Crystal record: MnCu7 (I4/mmm)

MnCu7 was built from MnPt7 (Fm-3m) by replacing Pt by Cu.

PBEsol: plane-wave DFT (VASP), gave the structure
MACE-MPA-0: machine-learned potential, relaxed for itself
r2SCAN: meta-GGA DFT (VASP), at the PBEsol geometry

Computing times, on virtual CPUs of a shared Intel Xeon server
Method | k-points | One run
PBEsol (VASP) | 5×5×4 | not given
r2SCAN (VASP) | 5×5×4 | not given
MACE-MPA-0 | n/a | under 1 s on 1 CPU
PBEsol+DMFT (w2dynamics) | 12×12×12 | 7.2 min on 16 CPUs
One run is the wall time to compute the 16-atom cell from scratch, at fixed geometry with those k-points, plus any analysis of its bands, orbitals and charges, which differs between methods. DMFT's k-points and times are for primitive cells, which can have fewer atoms, and one run covers its bands and all the iterations of its loop.

The relaxed crystal lies within 0.1 Å of the higher symmetry Fm-3m. In a test of crystals so near a higher symmetry, about one in twenty had stopped over 1 meV per atom short of its minimum. The formation energy's elemental references include antiferromagnetic fcc Mn. The density of states is a broadened average over interpolated bands, and can be 20% or more from the value at the Fermi level itself. Bulk MnCu7 was computed with one antiparallel order, which can lower its symmetry. At its relaxed geometry under PBEsol, the parallel order ends about 35 meV per magnetic atom higher, and no other order was tried.

Formation energy (eV/atom): PBEsol gives 0.079, MACE-MPA-0 gives 0.052
Volume per atom (Å³): PBEsol gives 11.67, MACE-MPA-0 gives 12.38
Bulk modulus (GPa): MACE-MPA-0 gives 132
Density of states within 0.4 eV of E_F (states/eV per atom): PBEsol gives 0.44, r2SCAN gives 0.33

It has no band gap in PBEsol, and the states at the Fermi level are mainly Cu d and Mn d. Dynamical mean-field theory (PBEsol+DMFT in w2dynamics; U = 6 eV and J = 0.76 eV on Mn d) describes the paramagnet at 600 K. Such results depend on U and J. The paramagnet is a metal whose carriers scatter strongly off the large moments of Mn, so no mass enhancement is given. It has unscreened d moments of up to 3.5 μB.

At 0 K, MACE-MPA-0 finds no imaginary vibration in a supercell of 64 atoms. In PBEsol it is unstable against its elements.

{"space_group": "I4/mmm (No. 139)", "abc_angstrom": [5.108, 5.108, 7.157], "angles": [90, 90, 90], "sites": [["Mn", "2a", 0, 0, 0], ["Cu", "2b", 0, 0, 0.5], ["Cu", "4c", 0, 0.5, 0], ["Cu", "8f", 0.25, 0.25, 0.25]]}